Relaxed structures: Y3Sc2InN6

In Y3Sc2InN6, a fraction x of the In atoms was replaced by Ga. Every composition used one cell of 24 atoms with 2 of these sites, and the atoms and the lattice relaxed.

Y6Sc4InGaN12 (C2/m), unstable to distortion according to a learned potential, relaxed in PBEsol (Quantum ESPRESSO):
{"group": "C2/m", "cell": {"a": 11.528, "b": 6.626, "c": 9.875, "beta": 124.82}, "sites": [["Ga", "2c", 0, 0, 0.5], ["In", "2d", 0, 0.5, 0.5], ["N", "4g", 0, 0.2558, 0], ["N", "4i", 0.2276, 0.5, 0.3207], ["N", "4i", 0.2326, 0, 0.3222], ["N", "4i", 0.2487, 0.5, 0.9977], ["N", "8j", 0.001, 0.2347, 0.6612], ["Sc", "4i", 0.0011, 0.5, 0.1611], ["Sc", "4i", 0.0014, 0, 0.1697], ["Y", "4f", 0.25, 0.25, 0.5], ["Y", "8j", 0.2492, 0.2492, 0.8317]]}
